Relaxed structures: RbAcTe2

In RbAcTe2, every Te atom was replaced by S or Se. Each began in the structure of RbAcTe2, and the atoms and the lattice relaxed within its symmetry.

RbAcTe2 (P63/mmc), relaxed in optB86b-vdW (VASP):
{"group": "P6_3/mmc", "cell": {"a": 4.812, "c": 17.027}, "sites": [["Ac", "2a", 0, 0, 0], ["Rb", "2c", "1/3", "2/3", 0.25], ["Te", "4f", "1/3", "2/3", 0.6082]]}

RbAcTe2 (P63/mmc), relaxed in r2SCAN+D4 (our DFT code):
{"group": "P6_3/mmc", "cell": {"a": 4.847, "c": 17.113}, "sites": [["Ac", "2a", 0, 0, 0], ["Rb", "2c", "1/3", "2/3", 0.25], ["Te", "4f", "1/3", "2/3", 0.6075]]}

RbAcTe2 (P63/mmc), relaxed in HSE06 (our DFT code):
{"group": "P6_3/mmc", "cell": {"a": 4.856, "c": 17.213}, "sites": [["Ac", "2a", 0, 0, 0], ["Rb", "2c", "1/3", "2/3", 0.25], ["Te", "4f", "1/3", "2/3", 0.6061]]}

RbAcS2 (P63/mmc), relaxed in PBEsol (our DFT code):
{"group": "P6_3/mmc", "cell": {"a": 4.394, "c": 15.252}, "sites": [["Ac", "2a", 0, 0, 0], ["Rb", "2c", "1/3", "2/3", 0.25], ["S", "4f", "1/3", "2/3", 0.6024]]}

RbAcS2 (P63/mmc), relaxed in optB86b-vdW (VASP):
{"group": "P6_3/mmc", "cell": {"a": 4.408, "c": 15.336}, "sites": [["Ac", "2a", 0, 0, 0], ["Rb", "2c", "1/3", "2/3", 0.25], ["S", "4f", "1/3", "2/3", 0.6034]]}

RbAcS2 (P63/mmc), relaxed in r2SCAN+D4 (our DFT code):
{"group": "P6_3/mmc", "cell": {"a": 4.431, "c": 15.42}, "sites": [["Ac", "2a", 0, 0, 0], ["Rb", "2c", "1/3", "2/3", 0.25], ["S", "4f", "1/3", "2/3", 0.6028]]}

RbAcS2 (P63/mmc), relaxed in HSE06 (our DFT code):
{"group": "P6_3/mmc", "cell": {"a": 4.437, "c": 15.503}, "sites": [["Ac", "2a", 0, 0, 0], ["Rb", "2c", "1/3", "2/3", 0.25], ["S", "4f", "1/3", "2/3", 0.6015]]}

RbAcSe2 (P63/mmc), relaxed in r2SCAN (our DFT code):
{"group": "P6_3/mmc", "cell": {"a": 4.592, "c": 16.085}, "sites": [["Ac", "2a", 0, 0, 0], ["Rb", "2c", "1/3", "2/3", 0.25], ["Se", "4f", "1/3", "2/3", 0.6042]]}

RbAcSe2 (P63/mmc), relaxed in PBEsol (our DFT code):
{"group": "P6_3/mmc", "cell": {"a": 4.536, "c": 15.84}, "sites": [["Ac", "2a", 0, 0, 0], ["Rb", "2c", "1/3", "2/3", 0.25], ["Se", "4f", "1/3", "2/3", 0.6045]]}

RbAcSe2 (P63/mmc), relaxed in optB86b-vdW (VASP):
{"group": "P6_3/mmc", "cell": {"a": 4.554, "c": 15.944}, "sites": [["Ac", "2a", 0, 0, 0], ["Rb", "2c", "1/3", "2/3", 0.25], ["Se", "4f", "1/3", "2/3", 0.6054]]}

RbAcSe2 (P63/mmc), relaxed in r2SCAN+D4 (our DFT code):
{"group": "P6_3/mmc", "cell": {"a": 4.576, "c": 16.006}, "sites": [["Ac", "2a", 0, 0, 0], ["Rb", "2c", "1/3", "2/3", 0.25], ["Se", "4f", "1/3", "2/3", 0.6048]]}

RbAcSe2 (P63/mmc), relaxed in HSE06 (our DFT code):
{"group": "P6_3/mmc", "cell": {"a": 4.586, "c": 16.11}, "sites": [["Ac", "2a", 0, 0, 0], ["Rb", "2c", "1/3", "2/3", 0.25], ["Se", "4f", "1/3", "2/3", 0.6035]]}

RbAcSe2 (P63/mmc), held on the lattice of RbAcTe2, relaxed in r2SCAN (our DFT code):
{"group": "P6_3/mmc", "cell": {"a": 4.866, "c": 17.202}, "sites": [["Ac", "2a", 0, 0, 0], ["Rb", "2c", "1/3", "2/3", 0.25], ["Se", "4f", "1/3", "2/3", 0.5943]]}

RbAcSe2 (P63/mmc), held on the lattice of RbAcTe2, relaxed in PBEsol (our DFT code):
{"group": "P6_3/mmc", "cell": {"a": 4.793, "c": 16.911}, "sites": [["Ac", "2a", 0, 0, 0], ["Rb", "2c", "1/3", "2/3", 0.25], ["Se", "4f", "1/3", "2/3", 0.5945]]}

RbAcSe2 (P63/mmc), held on the lattice of RbAcTe2, relaxed in optB86b-vdW (VASP):
{"group": "P6_3/mmc", "cell": {"a": 4.813, "c": 17.027}, "sites": [["Ac", "2a", 0, 0, 0], ["Rb", "2c", "1/3", "2/3", 0.25], ["Se", "4f", "1/3", "2/3", 0.5959]]}

RbAcSe2 (P63/mmc), held on the lattice of RbAcTe2, relaxed in r2SCAN+D4 (our DFT code):
{"group": "P6_3/mmc", "cell": {"a": 4.847, "c": 17.113}, "sites": [["Ac", "2a", 0, 0, 0], ["Rb", "2c", "1/3", "2/3", 0.25], ["Se", "4f", "1/3", "2/3", 0.595]]}

RbAcSe2 (P63/mmc), held on the lattice of RbAcTe2, relaxed in HSE06 (our DFT code):
{"group": "P6_3/mmc", "cell": {"a": 4.857, "c": 17.208}, "sites": [["Ac", "2a", 0, 0, 0], ["Rb", "2c", "1/3", "2/3", 0.25], ["Se", "4f", "1/3", "2/3", 0.5937]]}
